Relaxed structures: Y8As3Te4S

One point defect at a time was put into Y8As3Te4S: Y vacancy (next to 2 As, 1 S and 3 Te); Te vacancy (site 1 of 2); S-on-Te antisite (site 1 of 2). The perfect cell has 32 atoms. Its lattice was held, and the atoms relaxed.

A neutral Y vacancy (next to 2 As, 1 S and 3 Te) in Y8As3Te4S (R-3m), 32-atom cell, relaxed in r2SCAN:
31
Lattice="4.1675 -7.2182 0 4.1675 7.2182 0 0 4.8122 14.1064" pbc="T T T"
Te 2.091 3.605 0.014
Y 2.095 -1.209 1.927
Y 4.155 -4.823 1.968
Y 6.254 -1.187 1.968
Y 4.19 2.393 1.953
S 4.169 -2.407 3.51
As 2.089 1.195 3.514
As 6.255 1.201 3.541
As 4.177 4.812 3.514
Y 2.073 3.616 5.017
Y 4.168 -0.015 5.054
Y 6.264 3.616 5.054
Y 4.175 7.214 5.069
Te 4.132 2.427 7.047
Te 0.024 2.417 7.057
Te 2.086 5.989 7.057
Te 6.252 6.015 7.07
Y 6.221 1.221 9.009
Y 4.14 -2.39 9.099
Y 2.082 1.165 9.117
Y 4.199 4.833 9.117
S 4.074 7.272 10.519
As 4.189 0.007 10.595
As 2.088 3.607 10.604
As 6.256 3.587 10.595
Y 2.092 6.018 12.139
Y 4.169 9.616 12.139
Y 4.182 2.398 12.153
Te 4.211 4.826 14.097
Te 8.32 4.821 14.103
Te 6.261 8.376 14.097

A neutral Y vacancy (next to 2 As, 1 S and 3 Te) in Y8As3Te4S (R-3m), 32-atom cell, relaxed in PBEsol:
31
Lattice="4.108 -7.1153 0 4.108 7.1153 0 0 4.7435 13.9427" pbc="T T T"
Te 2.062 3.553 0.013
Y 4.099 -4.741 1.945
Y 2.077 -1.199 1.885
Y 6.155 -1.179 1.945
Y 4.128 2.36 1.924
S 4.105 -2.37 3.463
As 2.06 1.172 3.47
As 6.166 1.184 3.499
As 4.123 4.746 3.47
Y 4.11 -0.027 5
Y 2.033 3.57 4.963
Y 6.186 3.57 5
Y 4.116 7.111 5.02
Te 0.02 2.379 6.98
Te 4.071 2.393 6.964
Te 2.058 5.908 6.98
Te 6.164 5.929 6.985
Y 6.128 1.205 8.919
Y 4.085 -2.359 8.978
Y 2.043 1.146 9.002
Y 4.137 4.773 9.002
S 4.027 7.162 10.412
As 4.104 -0.008 10.497
As 2.059 3.555 10.479
As 6.168 3.565 10.497
Y 4.119 2.365 12.021
Y 2.071 5.934 12.003
Y 4.112 9.47 12.003
Te 4.178 4.771 13.915
Te 8.184 4.762 13.926
Te 6.173 8.227 13.915

A neutral Te vacancy (site 1 of 2) in Y8As3Te4S (R-3m), 32-atom cell, relaxed in r2SCAN:
{"group": "R-3m", "cell": {"a": 8.335, "c": 42.319}, "sites": [["As", "18h", 0.0003, 0.5002, 0.2506], ["S", "6c", 0, 0, 0.2512], ["Te", "3b", 0, 0, 0.5], ["Te", "9d", 0, 0.5, 0.5], ["Te", "9e", 0, 0.5, 0], ["Y", "6c", 0, 0, 0.1186], ["Y", "6c", 0, 0, 0.3803], ["Y", "18h", 0.002, 0.501, 0.38], ["Y", "18h", 0.0029, 0.5014, 0.8814]]}

A neutral Te vacancy (site 1 of 2) in Y8As3Te4S (R-3m), 32-atom cell, relaxed in PBEsol:
{"group": "R-3m", "cell": {"a": 8.216, "c": 41.828}, "sites": [["As", "18h", 0.0002, 0.5001, 0.7494], ["S", "6c", 0, 0, 0.2511], ["Te", "3b", 0, 0, 0.5], ["Te", "9d", 0, 0.5, 0.5], ["Te", "9e", 0, 0.5, 0], ["Y", "6c", 0, 0, 0.119], ["Y", "6c", 0, 0, 0.38], ["Y", "18h", 0.0042, 0.5021, 0.8812], ["Y", "18h", 0.006, 0.503, 0.3801]]}

A neutral S-on-Te antisite (site 1 of 2) in Y8As3Te4S (R-3m), 32-atom cell, relaxed in r2SCAN:
{"group": "R-3m", "cell": {"a": 8.335, "c": 42.319}, "sites": [["As", "18h", 0.0005, 0.5003, 0.2506], ["S", "3a", 0, 0, 0], ["S", "6c", 0, 0, 0.2525], ["Te", "3b", 0, 0, 0.5], ["Te", "9d", 0, 0.5, 0.5], ["Te", "9e", 0, 0.5, 0], ["Y", "6c", 0, 0, 0.1187], ["Y", "6c", 0, 0, 0.3803], ["Y", "18h", 0.0039, 0.502, 0.8819], ["Y", "18h", 0.0165, 0.5082, 0.6215]]}

A neutral S-on-Te antisite (site 1 of 2) in Y8As3Te4S (R-3m), 32-atom cell, relaxed in PBEsol:
{"group": "R-3m", "cell": {"a": 8.216, "c": 41.828}, "sites": [["As", "18h", 0.0002, 0.5001, 0.2505], ["S", "3a", 0, 0, 0], ["S", "6c", 0, 0, 0.2529], ["Te", "3b", 0, 0, 0.5], ["Te", "9d", 0, 0.5, 0.5], ["Te", "9e", 0, 0.5, 0], ["Y", "6c", 0, 0, 0.1191], ["Y", "6c", 0, 0, 0.3801], ["Y", "18h", 0.0062, 0.5031, 0.8818], ["Y", "18h", 0.0146, 0.5073, 0.6217]]}
